Relaxed structures: TaNb2N3

In TaNb2N3, every N atom was replaced by C or P. Each began in the structure of TaNb2N3, and the atoms and the lattice relaxed within its symmetry.

TaNb2N3 (Immm), unstable to distortion according to a learned potential, relaxed in PBEsol (Quantum ESPRESSO):
{"group": "Immm", "cell": {"a": 3.097, "b": 4.377, "c": 9.307}, "sites": [["N", "2a", 0, 0, 0], ["N", "4i", 0, 0, 0.3404], ["Nb", "4j", 0, 0.5, 0.3267], ["Ta", "2d", 0, 0.5, 0]]}

TaNb2C3 (Immm), held on the lattice of TaNb2N3, relaxed in PBEsol (Quantum ESPRESSO):
{"group": "Immm", "cell": {"a": 3.097, "b": 4.377, "c": 9.307}, "sites": [["C", "2a", 0, 0, 0], ["C", "4i", 0, 0, 0.3355], ["Nb", "4j", 0, 0.5, 0.3319], ["Ta", "2d", 0, 0.5, 0]]}
